Relaxed structures: NbMo2CrN2

Biaxial strain was applied to NbMo2CrN2 in the (001) plane. Positive strain is tensile. The atoms and the rest of the lattice relaxed, so that the only stress is the imposed one.

NbMo2CrN2 (P4mm), spin-polarized, relaxed in PBEsol (VASP):
{"group": "P4mm", "cell": {"a": 3.033, "c": 7.56}, "sites": [["Cr", "1a", 0, 0, 0.6532], ["Mo", "1a", 0, 0, 0.0931], ["Mo", "1b", 0.5, 0.5, 0.8954], ["N", "1a", 0, 0, 0.3775], ["N", "1b", 0.5, 0.5, 0.6323], ["Nb", "1b", 0.5, 0.5, 0.3486]]}

NbMo2CrN2 (P4mm), spin-polarized, relaxed in r2SCAN (VASP) (doubtful):
{"group": "P4mm", "cell": {"a": 3.086, "c": 7.616}, "sites": [["Cr", "1a", 0, 0, 0.6531], ["Mo", "1a", 0, 0, 0.0901], ["Mo", "1b", 0.5, 0.5, 0.9004], ["N", "1a", 0, 0, 0.3757], ["N", "1b", 0.5, 0.5, 0.6348], ["Nb", "1b", 0.5, 0.5, 0.3459]]}

NbMo2CrN2 (P4mm), +1% biaxial strain in the (001) plane, spin-polarized, relaxed in PBEsol (VASP):
{"group": "P4mm", "cell": {"a": 3.064, "c": 7.513}, "sites": [["Cr", "1a", 0, 0, 0.6532], ["Mo", "1a", 0, 0, 0.092], ["Mo", "1b", 0.5, 0.5, 0.8966], ["N", "1a", 0, 0, 0.3769], ["N", "1b", 0.5, 0.5, 0.6326], ["Nb", "1b", 0.5, 0.5, 0.3488]]}

NbMo2CrN2 (P4mm), +1% biaxial strain in the (001) plane, spin-polarized, relaxed in r2SCAN (VASP) (doubtful):
{"group": "P4mm", "cell": {"a": 3.117, "c": 7.565}, "sites": [["Cr", "1a", 0, 0, 0.6529], ["Mo", "1a", 0, 0, 0.0889], ["Mo", "1b", 0.5, 0.5, 0.9016], ["N", "1a", 0, 0, 0.3748], ["N", "1b", 0.5, 0.5, 0.6352], ["Nb", "1b", 0.5, 0.5, 0.3466]]}

NbMo2CrN2 (P4mm), +2% biaxial strain in the (001) plane, spin-polarized, relaxed in PBEsol (VASP):
{"group": "P4mm", "cell": {"a": 3.094, "c": 7.468}, "sites": [["Cr", "1a", 0, 0, 0.653], ["Mo", "1a", 0, 0, 0.091], ["Mo", "1b", 0.5, 0.5, 0.8977], ["N", "1a", 0, 0, 0.3764], ["N", "1b", 0.5, 0.5, 0.6328], ["Nb", "1b", 0.5, 0.5, 0.349]]}

NbMo2CrN2 (P4mm), +2% biaxial strain in the (001) plane, spin-polarized, relaxed in r2SCAN (VASP) (doubtful):
{"group": "P4mm", "cell": {"a": 3.148, "c": 7.518}, "sites": [["Cr", "1a", 0, 0, 0.6529], ["Mo", "1a", 0, 0, 0.0879], ["Mo", "1b", 0.5, 0.5, 0.9025], ["N", "1a", 0, 0, 0.3741], ["N", "1b", 0.5, 0.5, 0.6356], ["Nb", "1b", 0.5, 0.5, 0.3471]]}

NbMo2CrN2 (P4mm), +3% biaxial strain in the (001) plane, spin-polarized, relaxed in PBEsol (VASP):
{"group": "P4mm", "cell": {"a": 3.124, "c": 7.424}, "sites": [["Cr", "1a", 0, 0, 0.6526], ["Mo", "1a", 0, 0, 0.09], ["Mo", "1b", 0.5, 0.5, 0.8988], ["N", "1a", 0, 0, 0.3757], ["N", "1b", 0.5, 0.5, 0.6332], ["Nb", "1b", 0.5, 0.5, 0.3496]]}

NbMo2CrN2 (P4mm), +3% biaxial strain in the (001) plane, spin-polarized, relaxed in r2SCAN (VASP) (doubtful):
{"group": "P4mm", "cell": {"a": 3.179, "c": 7.469}, "sites": [["Cr", "1a", 0, 0, 0.6528], ["Mo", "1a", 0, 0, 0.087], ["Mo", "1b", 0.5, 0.5, 0.9031], ["N", "1a", 0, 0, 0.3735], ["N", "1b", 0.5, 0.5, 0.6359], ["Nb", "1b", 0.5, 0.5, 0.3478]]}

NbMo2CrN2 (P4mm), +3% biaxial strain in the (001) plane, other dimensions held, spin-polarized, relaxed in PBEsol (VASP):
{"group": "P4mm", "cell": {"a": 3.124, "c": 7.56}, "sites": [["Cr", "1a", 0, 0, 0.6516], ["Mo", "1a", 0, 0, 0.0906], ["Mo", "1b", 0.5, 0.5, 0.8981], ["N", "1a", 0, 0, 0.375], ["N", "1b", 0.5, 0.5, 0.634], ["Nb", "1b", 0.5, 0.5, 0.3507]]}

NbMo2CrN2 (P4mm), +3% biaxial strain in the (001) plane, other dimensions held, spin-polarized, relaxed in r2SCAN (VASP) (doubtful):
{"group": "P4mm", "cell": {"a": 3.179, "c": 7.616}, "sites": [["Cr", "1a", 0, 0, 0.6514], ["Mo", "1a", 0, 0, 0.0877], ["Mo", "1b", 0.5, 0.5, 0.9031], ["N", "1a", 0, 0, 0.3725], ["N", "1b", 0.5, 0.5, 0.6369], ["Nb", "1b", 0.5, 0.5, 0.3483]]}
